Np2Rh2Sn (P4/mbm)

Np2Rh2Sn was derived from Np2Rh2In (P4/mbm) by replacing In by Sn.

We optimised the atoms and lattice with plane-wave PBEsol in our DFT code, keeping the symmetry. We then ran the hybrid HSE06 (our DFT code) on the result.

Computing times, on virtual CPUs of a shared AMD EPYC server
Method | k-points | One run
PBEsol (our DFT code) | 5×5×10 | 2 min on 2 CPUs
r2SCAN (VASP) | 5×5×10 | not given
HSE06 (our DFT code) | 5×5×10 | 15 min on 16 CPUs
One run is the wall time to compute the 10-atom cell from scratch, at fixed geometry with those k-points, plus any analysis of its bands, orbitals and charges, which differs between methods.

In compounds of U, Np and Pu the orbital moment opposes the spin and is usually the larger, so a spin moment doesn't compare with a measured moment. Several 5f metals to which DFT gives moments, such as δ-Pu and UAl2, really have no magnetic order. Spin-orbit coupling is strong in a 5f shell, and a method leaves it out unless its name or settings say otherwise. PBEsol: Without a Hubbard U, the 5f levels lie too near the Fermi level, and PBEsol's volumes for magnetic 5f compounds are typically 4 to 5% below the measured ones. HSE06: A partly filled 5f shell can settle in one of several states, which need not be the lowest, nor the same in every cell. HSE06 tends to make a metal's bands too wide and its moments too large, so a GGA is often nearer to measurement. Bulk Np2Rh2Sn was computed with parallel spins. At its relaxed geometry under PBEsol, the lower of two antiparallel starts ends about 25 meV per magnetic atom higher, and no other order was tried.

Tetragonal, P4/mbm (No. 127), with a = 7.436 Å, c = 3.589 Å
Rh 4g (0.139, 0.361, 0)
Sn 2a (0, 0, 0)
Np 4h (0.335, 0.165, 1/2)

Property | Method and value
Formation energy (eV/atom) | PBEsol gives −0.190
Spin moment per atom (μB) | PBEsol gives 1.32, HSE06 gives 1.49
Volume per atom (Å³) | PBEsol gives 19.84
Bulk modulus (GPa) | PBEsol gives 138

It has no band gap in PBEsol, and the states at the Fermi level are mainly Np f. It has none in HSE06 either. r2SCAN in the program VASP disagrees on the formation energy, giving −0.715 eV/atom. rVV10 in our DFT code disagrees on the formation energy, giving −0.522 eV/atom.

At 0 K, PBEsol finds no imaginary vibration at the zone centre, though the machine-learned potential PET-OMat-S finds a vibration that is very soft or unstable.